Crystal record: CaFeCoO4 (Pmmn)

The starting structure is that of CaFe2O4 (Pmn21), with the Fe on one of its sites replaced by Co.

Method
VASP relaxed the atoms and the lattice in PBE+U, with PBE PAW potentials (O, Ca_pv, Fe_pv, Co), a 520 eV cutoff, Gaussian smearing of 0.05 eV, U = 5.3 eV on Fe d, U = 3.32 eV on Co d and 2×5×4 k-points along the computed cell's own vectors. r2SCAN was run once at that geometry, with no U, from the same starting spins. The spins are collinear and spin–orbit coupling is left out, so no moment has an orbital part. An atom's moment is the part within a sphere round it, so the atoms' moments needn't add up to the cell's. In a test, such moments on V to Ni lay typically 0.2 to 0.4 μB from measured ordered moments. In a test, a search of spin orders like the one below ended with antiparallel spins for three in four known antiferromagnets, and with parallel ones for seven in eight ferromagnets.

Computing times, on virtual CPUs of a shared Intel Xeon server
Method | k-points | Work | Runs | Total CPU time
PBE+U (VASP) | 2×5×4 | 1 cell of 28 atoms, relaxed | 26 | 45 h
r2SCAN (VASP) | 2×5×4 | 1 cell of 28 atoms, fixed geometry | 1 | 90 min
A total includes any relaxation, mostly from another method's geometry, and further runs for band edges, spin states, other properties or references, whose cells and meshes can differ.

The PBE+U formation energy is against the pure elements, each relaxed by the same method but with no U on Fe or Co. It includes the fitted corrections of Wang et al. (2021) that the Materials Project uses: −0.687 eV for each O, −2.256 eV for each Fe and −1.638 eV for each Co. In a test on known compounds, such values lay typically 0.05 eV per atom from measured enthalpies, and over 0.18 in one case of ten. It doesn't show whether the crystal is stable against other compounds.

Structure
The crystal is orthorhombic (Pmmn). Its 28-atom cell in extended XYZ format, in Å:
28
Lattice="11.0905 0 0 0 5.0478 0 0 0 5.8559" pbc="T T T"
O 7.288 0.762 1.464
O 3.803 0.762 1.464
O 9.348 4.286 4.392
O 1.742 4.286 4.392
O 9.298 4.194 1.464
O 1.792 4.194 1.464
O 7.338 0.854 4.392
O 3.753 0.854 4.392
O 9.456 1.635 2.904
O 1.634 1.635 0.024
O 7.18 3.413 5.832
O 3.911 3.413 2.952
O 7.18 3.413 2.952
O 3.911 3.413 5.832
O 9.456 1.635 0.024
O 1.634 1.635 2.904
Ca 0 0.677 4.392
Ca 5.545 4.37 1.464
Ca 5.545 2.39 4.392
Ca 0 2.658 1.464
Fe 8.463 2.539 4.392
Fe 2.628 2.539 4.392
Fe 8.173 2.508 1.464
Fe 2.918 2.508 1.464
Co 8.318 0 2.928
Co 2.773 0 2.928
Co 2.773 0 0
Co 8.318 0 0

Spin moments in μB, in the same order of atoms:
PBE+U: −0.09 0.09 0.09 −0.09 −0.10 0.10 0.10 −0.10 0.03 −0.03 −0.03 0.03 −0.03 0.03 0.03 −0.03 0.00 0.00 0.00 0.00 4.26 −4.26 −4.26 4.26 0.00 0.00 0.00 0.00
r2SCAN: −0.11 0.11 0.11 −0.11 −0.12 0.12 0.12 −0.12 0.04 −0.04 −0.04 0.04 −0.04 0.04 0.04 −0.04 0.00 0.00 0.00 0.00 4.08 −4.08 −4.08 4.08 0.00 0.00 0.00 0.00

Results
Net spin moment of the 28-atom cell: PBE+U gives 0.00 μB, r2SCAN gives 0.00 μB
Formation energy: PBE+U gives −2.058 eV/atom
Volume: PBE+U gives 11.71 Å³ per atom

In PBE+U the state given has antiparallel spins that cancel, and a gap at the computed k-points. Its spins started with sizes of 5 μB on Fe. The crystal was first relaxed from a start with parallel spins, and two other patterns of signs were then tried at that geometry. The lower lay 2 meV per atom of Fe below the first state, so it was relaxed in its turn and is the one given. The first had parallel spins, with a net moment of 20.00 μB for this cell. So small a difference leaves the true order open. The same was done from high starting moments on Co, which ended 47 meV per atom higher, with up to 3.1 μB on Co. The relaxation kept the symmetry of the atoms and their starting spins. Any distortions of under 0.02 Å were then averaged out. The crystal started in the space group Pmn21 and ended in Pmmn. That change may belong to this one state at 0 K, and need not be seen in a sample.